Relaxed structures: HfFeSi

Films of HfFeSi with (010) faces were cut to different thicknesses. Each has the bulk's composition, and bare surfaces. Indices refer to the conventional cell of the ordered crystal (Pnma). The in-plane lattice was held at the bulk's, and all atoms relaxed.

HfFeSi (Pnma), relaxed in PBEsol (VASP):
{"group": "Pnma", "cell": {"a": 6.295, "b": 3.947, "c": 6.815}, "sites": [["Fe", "4c", 0.1565, 0.25, 0.938], ["Hf", "4c", 0.0086, 0.75, 0.698], ["Si", "4c", 0.2091, 0.75, 0.1071]]}

The (010) surface of HfFeSi (Pnma), 3.9 Å film, relaxed in PBEsol (VASP) (doubtful):
12
Lattice="6.8148 0 0 0 6.2946 0 0 0 14.9737" pbc="T T F"
Si 0.885 1.111 6.248
Si 2.522 4.258 6.248
Hf 4.747 0.125 6.649
Hf 5.476 3.272 6.649
Fe 2.96 2.008 6.854
Fe 0.448 5.156 6.854
Fe 6.367 1.139 8.12
Fe 3.855 4.286 8.12
Hf 1.339 3.022 8.325
Hf 2.068 6.17 8.325
Si 4.293 2.037 8.726
Si 5.93 5.184 8.726

The (010) surface of HfFeSi (Pnma), 5.9 Å film, relaxed in PBEsol (VASP) (doubtful):
18
Lattice="6.8148 0 0 0 6.2946 0 0 0 16.9473" pbc="T T F"
Si 0.614 1.268 6.395
Si 2.793 4.416 6.395
Fe 2.789 2.129 6.56
Fe 0.618 5.276 6.56
Hf 4.772 0.068 6.68
Hf 5.45 3.215 6.68
Fe 6.251 1.074 8.474
Si 3.963 1.865 8.474
Hf 1.415 3.105 8.474
Fe 3.972 4.221 8.474
Si 6.259 5.012 8.474
Hf 1.992 6.253 8.474
Hf 4.772 0.068 10.267
Hf 5.45 3.215 10.267
Fe 2.789 2.129 10.387
Fe 0.618 5.276 10.387
Si 0.614 1.268 10.552
Si 2.793 4.416 10.552

The (010) surface of HfFeSi (Pnma), 7.9 Å film, relaxed in PBEsol (VASP) (doubtful):
24
Lattice="6.8148 0 0 0 6.2946 0 0 0 18.921" pbc="T T F"
Si 0.634 1.226 6.375
Si 2.774 4.373 6.375
Hf 4.812 0.057 6.615
Fe 2.896 2.033 6.637
Hf 5.41 3.204 6.615
Fe 0.511 5.18 6.637
Fe 6.338 0.957 8.44
Hf 1.366 3.102 8.411
Fe 3.885 4.104 8.44
Hf 2.041 6.249 8.411
Si 4.11 1.802 8.541
Si 6.112 4.949 8.541
Si 0.703 1.345 10.38
Si 2.705 4.493 10.38
Hf 4.774 0.045 10.51
Fe 2.93 2.191 10.481
Hf 5.449 3.192 10.51
Fe 0.477 5.338 10.481
Fe 6.304 1.114 12.284
Hf 1.404 3.09 12.306
Fe 3.918 4.262 12.284
Hf 2.003 6.238 12.306
Si 4.041 1.921 12.546
Si 6.181 5.068 12.546
